Relaxed structures: MgLa7

One point defect at a time was put into MgLa7: Mg vacancy; La vacancy (next to 10 La and 2 Mg). The perfect cell has 32 atoms. Its lattice was held, and the atoms relaxed.

MgLa7 (Fm-3m), relaxed in r2SCAN:
{"group": "Fm-3m", "cell": {"a": 10.383}, "sites": [["La", "4a", 0, 0, 0], ["La", "24d", 0, 0.25, 0.25], ["Mg", "4b", 0, 0, 0.5]]}

MgLa7 (Fm-3m), relaxed in PBEsol:
{"group": "Fm-3m", "cell": {"a": 10.122}, "sites": [["La", "4a", 0, 0, 0], ["La", "24d", 0, 0.25, 0.25], ["Mg", "4b", 0, 0, 0.5]]}

MgLa7 (Fm-3m), relaxed in r2SCAN+SOC:
{"group": "Fm-3m", "cell": {"a": 10.385}, "sites": [["La", "4a", 0, 0, 0], ["La", "24d", 0, 0.25, 0.25], ["Mg", "4b", 0, 0, 0.5]]}

A neutral Mg vacancy in MgLa7 (Fm-3m), 32-atom cell, relaxed in r2SCAN:
{"group": "Pm-3m", "cell": {"a": 10.383}, "sites": [["La", "1a", 0, 0, 0], ["La", "3c", 0, 0.5, 0.5], ["La", "12i", 0, 0.2511, 0.2511], ["La", "12j", 0.2451, 0.2451, 0.5], ["Mg", "3d", 0, 0, 0.5]]}

A neutral Mg vacancy in MgLa7 (Fm-3m), 32-atom cell, relaxed in PBEsol:
{"group": "Pm-3m", "cell": {"a": 10.122}, "sites": [["La", "1a", 0, 0, 0], ["La", "3c", 0, 0.5, 0.5], ["La", "12i", 0, 0.2503, 0.2503], ["La", "12j", 0.2489, 0.2489, 0.5], ["Mg", "3d", 0, 0, 0.5]]}

A neutral Mg vacancy in MgLa7 (Fm-3m), 32-atom cell, relaxed in r2SCAN+SOC:
{"group": "Pm-3m", "cell": {"a": 10.385}, "sites": [["La", "1a", 0, 0, 0], ["La", "3c", 0, 0.5, 0.5], ["La", "12i", 0, 0.2512, 0.2512], ["La", "12j", 0.2449, 0.2449, 0.5], ["Mg", "3d", 0, 0, 0.5]]}

A neutral La vacancy (next to 10 La and 2 Mg) in MgLa7 (Fm-3m), 32-atom cell, relaxed in r2SCAN:
{"group": "Cmmm", "cell": {"a": 14.684, "b": 14.684, "c": 10.383}, "sites": [["La", "2b", 0, 0.5, 0], ["La", "2c", 0, 0.5, 0.5], ["La", "2d", 0, 0, 0.5], ["La", "4e", 0.25, 0.25, 0], ["La", "4f", 0.25, 0.25, 0.5], ["La", "4h", 0.2494, 0.5, 0.5], ["La", "4i", 0, 0.2462, 0], ["La", "16r", 0.1208, 0.1225, 0.2424], ["La", "16r", 0.1253, 0.3758, 0.2509], ["Mg", "4g", 0.2458, 0.5, 0], ["Mg", "4j", 0, 0.2471, 0.5]]}

A neutral La vacancy (next to 10 La and 2 Mg) in MgLa7 (Fm-3m), 32-atom cell, relaxed in PBEsol:
{"group": "Cmmm", "cell": {"a": 14.314, "b": 14.314, "c": 10.122}, "sites": [["La", "2b", 0, 0.5, 0], ["La", "2c", 0, 0.5, 0.5], ["La", "2d", 0, 0, 0.5], ["La", "4e", 0.25, 0.25, 0], ["La", "4f", 0.25, 0.25, 0.5], ["La", "4h", 0.25, 0.5, 0.5], ["La", "4i", 0, 0.248, 0], ["La", "16r", 0.1215, 0.1236, 0.2439], ["La", "16r", 0.1253, 0.3756, 0.2511], ["Mg", "4g", 0.2475, 0.5, 0], ["Mg", "4j", 0, 0.2476, 0.5]]}

A neutral La vacancy (next to 10 La and 2 Mg) in MgLa7 (Fm-3m), 32-atom cell, relaxed in r2SCAN+SOC:
{"group": "Cmmm", "cell": {"a": 14.687, "b": 14.687, "c": 10.385}, "sites": [["La", "2b", 0, 0.5, 0], ["La", "2c", 0, 0.5, 0.5], ["La", "2d", 0, 0, 0.5], ["La", "4e", 0.25, 0.25, 0], ["La", "4f", 0.25, 0.25, 0.5], ["La", "4h", 0.2492, 0.5, 0.5], ["La", "4i", 0, 0.2456, 0], ["La", "16r", 0.1206, 0.1223, 0.2416], ["La", "16r", 0.1253, 0.376, 0.2512], ["Mg", "4g", 0.2456, 0.5, 0], ["Mg", "4j", 0, 0.2469, 0.5]]}
